Relaxed structures: WSeTe

In a sheet of WSeTe, every W atom was replaced by Nb, Mo or Sn. Each began in the structure of WSeTe, and the atoms and the in-plane lattice relaxed within its symmetry.

A sheet of WSeTe, relaxed in PBEsol (VASP):
3
Lattice="3.3828 0 0 -1.6914 2.9296 0 0 0 16.5184" pbc="T T F"
Te 0 1.953 6.513
W 1.691 0.977 8.384
Se 0 1.953 10.005

A sheet of WSeTe, relaxed in WC (GPAW):
3
Lattice="3.388 0 0 -1.694 2.9341 0 0 0 16.5184" pbc="T T F"
Te 0 1.956 6.516
W 1.694 0.978 8.382
Se 0 1.956 10.004

A sheet of WSeTe, relaxed in LDA (SIESTA):
3
Lattice="3.3849 0 0 -1.6925 2.9314 0 0 0 16.5184" pbc="T T F"
Te 0 1.954 6.501
W 1.692 0.977 8.381
Se 0 1.954 10.02

A sheet of NbSeTe, relaxed in PBEsol (VASP):
3
Lattice="3.5288 0 0 -1.7644 3.0561 0 0 0 16.5246" pbc="T T F"
Te 0 2.037 6.505
Nb 1.764 1.019 8.418
Se 0 2.037 9.996

A sheet of NbSeTe, relaxed in WC (GPAW):
3
Lattice="3.5336 0 0 -1.7668 3.0602 0 0 0 16.5246" pbc="T T F"
Te 0 2.04 6.507
Nb 1.767 1.02 8.417
Se 0 2.04 9.995

A sheet of NbSeTe, relaxed in LDA (SIESTA):
3
Lattice="3.5312 0 0 -1.7656 3.0581 0 0 0 16.5246" pbc="T T F"
Te 0 2.039 6.497
Nb 1.766 1.019 8.417
Se 0 2.039 10.005

A sheet of MoSeTe, relaxed in WC (GPAW):
3
Lattice="3.3855 0 0 -1.6928 2.9319 0 0 0 16.4846" pbc="T T F"
Te 0 1.955 6.51
Mo 1.693 0.977 8.368
Se 0 1.955 9.979

A sheet of MoSeTe, relaxed in LDA (SIESTA):
3
Lattice="3.386 0 0 -1.693 2.9323 0 0 0 16.4846" pbc="T T F"
Te 0 1.955 6.496
Mo 1.693 0.977 8.367
Se 0 1.955 9.994

A sheet of SnSeTe, unstable to distortion according to a learned potential, relaxed in PBEsol (VASP):
3
Lattice="3.6703 0 0 -1.8352 3.1786 0 0 0 16.538" pbc="T T F"
Te 0 2.119 6.196
Sn 1.835 1.06 8.534
Se 0 2.119 10.209

A sheet of SnSeTe, unstable to distortion according to a learned potential, relaxed in WC (GPAW):
3
Lattice="3.6696 0 0 -1.8348 3.1779 0 0 0 16.538" pbc="T T F"
Te 0 2.119 6.195
Sn 1.835 1.059 8.535
Se 0 2.119 10.21

A sheet of SnSeTe, unstable to distortion according to a learned potential, relaxed in r2SCAN (VASP):
3
Lattice="3.8571 0 0 -1.9286 3.3404 0 0 0 16.538" pbc="T T F"
Te 0 2.227 6.401
Sn 1.929 1.113 8.445
Se 0 2.227 10.094

A sheet of SnSeTe, unstable to distortion according to a learned potential, relaxed in LDA (SIESTA):
3
Lattice="3.6924 0 0 -1.8462 3.1977 0 0 0 16.538" pbc="T T F"
Te 0 2.132 6.183
Sn 1.846 1.066 8.536
Se 0 2.132 10.221

A sheet of SnSeTe, held on the lattice of WSeTe, relaxed in PBEsol (VASP):
3
Lattice="3.3839 0 0 -1.6919 2.9305 0 0 0 16.5184" pbc="T T F"
Te 0 1.954 5.612
Sn 1.692 0.977 8.673
Se 0 1.954 10.617

A sheet of SnSeTe, held on the lattice of WSeTe, relaxed in WC (GPAW):
3
Lattice="3.3879 0 0 -1.694 2.9341 0 0 0 16.5184" pbc="T T F"
Te 0 1.956 5.616
Sn 1.694 0.978 8.675
Se 0 1.956 10.611

A sheet of SnSeTe, held on the lattice of WSeTe, relaxed in r2SCAN (VASP):
3
Lattice="3.4362 0 0 -1.7181 2.9758 0 0 0 16.5184" pbc="T T F"
Te 0 1.984 5.331
Sn 1.718 0.992 8.883
Se 0 1.984 10.688

A sheet of SnSeTe, held on the lattice of WSeTe, relaxed in LDA (SIESTA):
3
Lattice="3.3849 0 0 -1.6925 2.9314 0 0 0 16.5184" pbc="T T F"
Te 0 1.954 5.611
Sn 1.692 0.977 8.666
Se 0 1.954 10.624
